CdGa2HfO6 (P-3m1)

This crystal was built from CdGa2SnO6 (P-3m1; itself made from InGaO3 by substitution) by replacing Sn by Hf.

PBE+D3(BJ): plane-wave DFT (VASP), gave the structure

Computing times, on virtual CPUs of a shared server
Method | k-points | One run
PBE+D3(BJ) (VASP) | 12×12×3 | 4.5 min on 1 CPU
One run is the wall time to compute the 10-atom cell from scratch, at fixed geometry with those k-points, plus any analysis of its bands, orbitals and charges, which differs between methods.

The cell's proportions changed by 24% as it relaxed.

Property | PBE+D3(BJ)
Band gap (eV) | 1.16
Formation energy (eV/atom) | −2.152
Volume per atom (Å³) | 11.94
Harmonic-mean electron mass (m_e) | 0.296

In PBE+D3(BJ) the gap is direct; the valence edge is mainly O p; the conduction edge is mainly Ga s and O s.

The crystal is trigonal (P-3m1). Its primitive cell in extended XYZ format, in Å:
10
Lattice="1.7206 2.9801 0 -3.4412 0 0 0 0 11.6456" pbc="T T T"
O 0 1.987 5.04
O -1.721 0.993 10.448
O -1.721 0.993 6.606
O 0 1.987 1.198
O 0 0 3.459
O 0 0 8.186
Ga -1.721 0.993 8.657
Ga 0 1.987 2.988
Cd 0 0 0
Hf 0 0 5.823

Hf has 8 O at 2.14 to 2.36 Å; Cd has 6 O at 2.32 Å; Ga has 5 O at 1.79 to 2.05 Å.